Relaxed structures: Cd2HgSeTe2

In Cd2HgSeTe2, every Hg atom was replaced by Mg or Zn. Each began in the structure of Cd2HgSeTe2, and the atoms and the lattice relaxed within its symmetry.

Cd2HgSeTe2 (C2), relaxed in optB88-vdW (VASP):
{"group": "C2", "cell": {"a": 7.703, "b": 4.518, "c": 10.352, "beta": 93.35}, "sites": [["Cd", "4c", 0.2106, 0.2048, 0.3441], ["Hg", "2a", 0, 0.6658, 0], ["Se", "2b", 0, 0.4945, 0.5], ["Te", "4c", 0.224, 0.2151, 0.8205]]}

Cd2HgSeTe2 (C2), relaxed in optPBE-vdW (VASP):
{"group": "C2", "cell": {"a": 7.797, "b": 4.555, "c": 10.452, "beta": 93.86}, "sites": [["Cd", "4c", 0.2108, 0.2054, 0.3447], ["Hg", "2a", 0, 0.6702, 0], ["Se", "2b", 0, 0.4888, 0.5], ["Te", "4c", 0.2278, 0.215, 0.8191]]}

Cd2MgSeTe2 (C2), relaxed in PBEsol (our DFT code):
{"group": "C2", "cell": {"a": 7.485, "b": 4.286, "c": 10.146, "beta": 94.28}, "sites": [["Cd", "4c", 0.2414, 0.2927, 0.3429], ["Mg", "2a", 0, 0.3057, 0], ["Se", "2b", 0, 0.5297, 0.5], ["Te", "4c", 0.2074, 0.7896, 0.1595]]}

Cd2MgSeTe2 (C2), relaxed in optB88-vdW (VASP):
{"group": "C2", "cell": {"a": 7.569, "b": 4.359, "c": 10.333, "beta": 93.82}, "sites": [["Cd", "4c", 0.2435, 0.7977, 0.6581], ["Mg", "2a", 0, 0.3231, 0], ["Se", "2b", 0, 0.508, 0.5], ["Te", "4c", 0.2093, 0.7868, 0.1586]]}

Cd2MgSeTe2 (C2), relaxed in optPBE-vdW (VASP):
{"group": "C2", "cell": {"a": 7.618, "b": 4.39, "c": 10.398, "beta": 93.84}, "sites": [["Cd", "4c", 0.2436, 0.797, 0.6583], ["Mg", "2a", 0, 0.3274, 0], ["Se", "2b", 0, 0.5085, 0.5], ["Te", "4c", 0.2106, 0.785, 0.1583]]}

Cd2ZnSeTe2 (C222), relaxed in PBEsol (our DFT code):
{"group": "C222", "cell": {"a": 4.503, "b": 7.242, "c": 9.825}, "sites": [["Cd", "4k", 0.25, 0.25, 0.6638], ["Se", "2c", 0, 0.5, 0.5], ["Te", "4k", 0.25, 0.25, 0.1604], ["Zn", "2b", 0, 0.5, 0]]}

Cd2ZnSeTe2 (C222), relaxed in optB88-vdW (VASP):
{"group": "C222", "cell": {"a": 4.575, "b": 7.369, "c": 10.058}, "sites": [["Cd", "4k", 0.25, 0.25, 0.6637], ["Se", "2c", 0, 0.5, 0.5], ["Te", "4k", 0.25, 0.25, 0.1604], ["Zn", "2b", 0, 0.5, 0]]}

Cd2ZnSeTe2 (C222), relaxed in optPBE-vdW (VASP):
{"group": "C222", "cell": {"a": 4.605, "b": 7.42, "c": 10.126}, "sites": [["Cd", "4k", 0.25, 0.25, 0.6637], ["Se", "2c", 0, 0.5, 0.5], ["Te", "4k", 0.25, 0.25, 0.1603], ["Zn", "2b", 0, 0.5, 0]]}
